InGaTeSe (P2/m)

InGaTeSe was modelled from InGaTe2 (P2/m; itself made from InTe by substitution) by replacing 50% of the Te by Se in an ordered pattern.

PBE: plane-wave DFT (VASP), gave the structure
SevenNet-l3i5: machine-learned potential, relaxed for itself

Computing times, on virtual CPUs of a shared server
Method | k-points | One run
PBE (VASP) | 4×7×3 | 3 min on 2 CPUs
TPSS (VASP) | 4×7×3 | 2.5 min on 8 CPUs
SevenNet-l3i5 | n/a | under 1 s on 1 CPU
One run is the wall time to compute the 12-atom cell from scratch, at fixed geometry with those k-points, plus any analysis of its bands, orbitals and charges, which differs between methods.

A machine-learned potential finds that this structure, once disturbed, distorts and gains at least 17 meV per atom. The density of states is a broadened average over interpolated bands, and can be 20% or more from the value at the Fermi level itself.

The crystal is monoclinic (P2/m). Its primitive cell in fractional coordinates:
a, b, c = 7.214, 4.241, 10.412 Å; α, β, γ = 90°, 90.53°, 90°
Ga 0 0 0
Ga 0.1564 0.5 0.3479
Ga 0.8436 0.5 0.6521
In 0.3365 0 0.6747
In 0.5 0.5 0
In 0.6635 0 0.3253
Se 0.3359 0 0.1569
Se 0.6641 0 0.8431
Se 0 0 0.5
Te 0.5 0.5 0.5
Te 0.8436 0.5 0.1612
Te 0.1564 0.5 0.8388

Formation energy (eV/atom): PBE gives −0.295, SevenNet-l3i5 gives −0.310
Volume per atom (Å³): PBE gives 26.55, SevenNet-l3i5 gives 27.05
Bulk modulus (GPa): SevenNet-l3i5 gives 33
Density of states within 0.4 eV of E_F (states/eV per atom): PBE gives 0.39

It has no band gap in PBE, and the states at the Fermi level are mainly Se p, Te p and Ga s.

At 0 K, SevenNet-l3i5 finds it unstable, with imaginary vibration at the zone centre (down to 29i cm⁻¹).